Relaxed structures: Zr3Ti3Sn2

In Zr3Ti3Sn2, every Sn atom was replaced by Ga or Pb. Each began in the structure of Zr3Ti3Sn2, and the atoms and the lattice relaxed within its symmetry.

Zr3Ti3Sn2 (P-6m2), relaxed in r2SCAN (VASP):
{"group": "P-6m2", "cell": {"a": 6.131, "c": 4.97}, "sites": [["Sn", "1a", 0, 0, 0], ["Sn", "1d", "1/3", "2/3", 0.5], ["Ti", "3k", 0.3295, 0.1648, 0.5], ["Zr", "3j", 0.5011, 0.0022, 0]]}

Zr3Ti3Sn2 (P-6m2), relaxed in PBEsol (GPAW):
{"group": "P-6m2", "cell": {"a": 6.052, "c": 4.916}, "sites": [["Sn", "1b", 0, 0, 0.5], ["Sn", "1c", "1/3", "2/3", 0], ["Ti", "3j", 0.3303, 0.1651, 0], ["Zr", "3k", 0.5016, 0.0031, 0.5]]}

Zr3Ti3Sn2 (P-6m2), relaxed in r2SCAN-L (VASP):
{"group": "P-6m2", "cell": {"a": 6.134, "c": 4.973}, "sites": [["Sn", "1a", 0, 0, 0], ["Sn", "1d", "1/3", "2/3", 0.5], ["Ti", "3k", 0.3304, 0.1652, 0.5], ["Zr", "3j", 0.5013, 0.0026, 0]]}

Zr3Ti3Ga2 (P-6m2), relaxed in PBEsol (GPAW):
{"group": "P-6m2", "cell": {"a": 5.878, "c": 4.795}, "sites": [["Ga", "1a", 0, 0, 0], ["Ga", "1d", "1/3", "2/3", 0.5], ["Ti", "3k", 0.3178, 0.1589, 0.5], ["Zr", "3j", 0.004, 0.502, 0]]}

Zr3Ti3Ga2 (P-6m2), relaxed in r2SCAN-L (VASP):
{"group": "P-6m2", "cell": {"a": 5.948, "c": 4.837}, "sites": [["Ga", "1b", 0, 0, 0.5], ["Ga", "1c", "1/3", "2/3", 0], ["Ti", "3j", 0.3168, 0.1584, 0], ["Zr", "3k", 0.0044, 0.5022, 0.5]]}

Zr3Ti3Pb2 (P-6m2), unstable to distortion according to a learned potential, relaxed in PBEsol (GPAW):
{"group": "P-6m2", "cell": {"a": 6.108, "c": 4.966}, "sites": [["Pb", "1a", 0, 0, 0], ["Pb", "1d", "1/3", "2/3", 0.5], ["Ti", "3k", 0.3373, 0.1686, 0.5], ["Zr", "3j", 0.5031, 0.0063, 0]]}

Zr3Ti3Pb2 (P-6m2), unstable to distortion according to a learned potential, relaxed in r2SCAN-L (VASP):
{"group": "P-6m2", "cell": {"a": 6.197, "c": 5.027}, "sites": [["Pb", "1b", 0, 0, 0.5], ["Pb", "1c", "1/3", "2/3", 0], ["Ti", "3j", 0.3378, 0.1689, 0], ["Zr", "3k", 0.5029, 0.0059, 0.5]]}

Zr3Ti3Ga2 (P-6m2), held on the lattice of Zr3Ti3Sn2, relaxed in r2SCAN (VASP):
{"group": "P-6m2", "cell": {"a": 6.131, "c": 4.97}, "sites": [["Ga", "1b", 0, 0, 0.5], ["Ga", "1c", "1/3", "2/3", 0], ["Ti", "3j", 0.3154, 0.1577, 0], ["Zr", "3k", 0.0049, 0.5025, 0.5]]}

Zr3Ti3Ga2 (P-6m2), held on the lattice of Zr3Ti3Sn2, relaxed in PBEsol (GPAW):
{"group": "P-6m2", "cell": {"a": 6.052, "c": 4.916}, "sites": [["Ga", "1a", 0, 0, 0], ["Ga", "1d", "1/3", "2/3", 0.5], ["Ti", "3k", 0.3172, 0.1586, 0.5], ["Zr", "3j", 0.0039, 0.5019, 0]]}

Zr3Ti3Ga2 (P-6m2), held on the lattice of Zr3Ti3Sn2, relaxed in r2SCAN-L (VASP):
{"group": "P-6m2", "cell": {"a": 6.134, "c": 4.973}, "sites": [["Ga", "1a", 0, 0, 0], ["Ga", "1d", "1/3", "2/3", 0.5], ["Ti", "3k", 0.3159, 0.1579, 0.5], ["Zr", "3j", 0.0043, 0.5021, 0]]}
